Relaxed structures: Hf2NbS5Te

A uniaxial stress strained Hf2NbS5Te along [100]. Positive strain is tensile. Indices refer to the conventional cell of the ordered crystal (Cm). The atoms and the rest of the lattice relaxed, so that the only stress is the imposed one.

Hf2NbS5Te (Cm), -0.5% uniaxial strain along [100], relaxed in r2SCAN+D3(BJ) (VASP):
{"group": "Cm", "cell": {"a": 18.558, "b": 3.573, "c": 6.149, "beta": 90.7}, "sites": [["Hf", "2a", 0.1649, 0.5, 0.0128], ["Hf", "2a", 0.3304, 0, 0.0115], ["Nb", "2a", 0.003, 0, 0.0049], ["S", "2a", 0.0534, 0.5, 0.242], ["S", "2a", 0.1119, 0, 0.77], ["S", "2a", 0.2227, 0, 0.2522], ["S", "2a", 0.2752, 0.5, 0.7734], ["S", "2a", 0.3933, 0.5, 0.2351], ["Te", "2a", 0.4452, 0, 0.6983]]}

Hf2NbS5Te (Cm), -0.5% uniaxial strain along [100], relaxed in rev-vdW-DF2 (VASP):
{"group": "Cm", "cell": {"a": 18.472, "b": 3.557, "c": 6.11, "beta": 90.59}, "sites": [["Hf", "2a", 0.1647, 0.5, 0.0119], ["Hf", "2a", 0.3305, 0, 0.0119], ["Nb", "2a", 0.003, 0, 0.0058], ["S", "2a", 0.0531, 0.5, 0.2479], ["S", "2a", 0.1118, 0, 0.7637], ["S", "2a", 0.2225, 0, 0.2572], ["S", "2a", 0.2756, 0.5, 0.7674], ["S", "2a", 0.3934, 0.5, 0.2412], ["Te", "2a", 0.4454, 0, 0.6929]]}

Hf2NbS5Te (Cm), -1% uniaxial strain along [100], relaxed in r2SCAN+D3(BJ) (VASP):
{"group": "Cm", "cell": {"a": 18.465, "b": 3.576, "c": 6.154, "beta": 90.83}, "sites": [["Hf", "2a", 0.1649, 0.5, 0.013], ["Hf", "2a", 0.3306, 0, 0.0112], ["Nb", "2a", 0.0029, 0, 0.0048], ["S", "2a", 0.0533, 0.5, 0.2421], ["S", "2a", 0.112, 0, 0.77], ["S", "2a", 0.2228, 0, 0.2525], ["S", "2a", 0.2752, 0.5, 0.773], ["S", "2a", 0.3932, 0.5, 0.2355], ["Te", "2a", 0.4451, 0, 0.6978]]}

Hf2NbS5Te (Cm), -1% uniaxial strain along [100], relaxed in rev-vdW-DF2 (VASP):
{"group": "Cm", "cell": {"a": 18.38, "b": 3.56, "c": 6.115, "beta": 90.72}, "sites": [["Hf", "2a", 0.1647, 0.5, 0.0121], ["Hf", "2a", 0.3306, 0, 0.0116], ["Nb", "2a", 0.0029, 0, 0.0057], ["S", "2a", 0.0531, 0.5, 0.248], ["S", "2a", 0.1119, 0, 0.7637], ["S", "2a", 0.2226, 0, 0.2576], ["S", "2a", 0.2756, 0.5, 0.767], ["S", "2a", 0.3933, 0.5, 0.2417], ["Te", "2a", 0.4453, 0, 0.6926]]}

Hf2NbS5Te (Cm), -1.5% uniaxial strain along [100], relaxed in r2SCAN+D3(BJ) (VASP):
{"group": "Cm", "cell": {"a": 18.371, "b": 3.58, "c": 6.159, "beta": 90.97}, "sites": [["Hf", "2a", 0.165, 0.5, 0.0132], ["Hf", "2a", 0.3306, 0, 0.0109], ["Nb", "2a", 0.0027, 0, 0.0048], ["S", "2a", 0.0533, 0.5, 0.2423], ["S", "2a", 0.112, 0, 0.77], ["S", "2a", 0.2229, 0, 0.2529], ["S", "2a", 0.2752, 0.5, 0.7726], ["S", "2a", 0.3932, 0.5, 0.236], ["Te", "2a", 0.445, 0, 0.6974]]}

Hf2NbS5Te (Cm), -1.5% uniaxial strain along [100], relaxed in rev-vdW-DF2 (VASP):
{"group": "Cm", "cell": {"a": 18.287, "b": 3.564, "c": 6.12, "beta": 90.84}, "sites": [["Hf", "2a", 0.1647, 0.5, 0.0122], ["Hf", "2a", 0.3307, 0, 0.0113], ["Nb", "2a", 0.0027, 0, 0.0057], ["S", "2a", 0.053, 0.5, 0.2482], ["S", "2a", 0.1119, 0, 0.7637], ["S", "2a", 0.2227, 0, 0.258], ["S", "2a", 0.2756, 0.5, 0.7665], ["S", "2a", 0.3932, 0.5, 0.2422], ["Te", "2a", 0.4453, 0, 0.6922]]}

Hf2NbS5Te (Cm), -1.5% uniaxial strain along [100], other dimensions held, relaxed in r2SCAN+D3(BJ) (VASP):
{"group": "Cm", "cell": {"a": 18.371, "b": 3.57, "c": 6.144, "beta": 90.56}, "sites": [["Hf", "2a", 0.165, 0.5, 0.0127], ["Hf", "2a", 0.3306, 0, 0.0115], ["Nb", "2a", 0.0028, 0, 0.0046], ["S", "2a", 0.0529, 0.5, 0.2429], ["S", "2a", 0.1124, 0, 0.7686], ["S", "2a", 0.2223, 0, 0.2537], ["S", "2a", 0.2758, 0.5, 0.7719], ["S", "2a", 0.3928, 0.5, 0.2373], ["Te", "2a", 0.4455, 0, 0.6968]]}

Hf2NbS5Te (Cm), -1.5% uniaxial strain along [100], other dimensions held, relaxed in rev-vdW-DF2 (VASP):
{"group": "Cm", "cell": {"a": 18.287, "b": 3.553, "c": 6.105, "beta": 90.47}, "sites": [["Hf", "2a", 0.1647, 0.5, 0.0116], ["Hf", "2a", 0.3307, 0, 0.012], ["Nb", "2a", 0.0028, 0, 0.0057], ["S", "2a", 0.0527, 0.5, 0.2488], ["S", "2a", 0.1123, 0, 0.7623], ["S", "2a", 0.2221, 0, 0.2587], ["S", "2a", 0.2762, 0.5, 0.7657], ["S", "2a", 0.3929, 0.5, 0.2436], ["Te", "2a", 0.4457, 0, 0.6915]]}
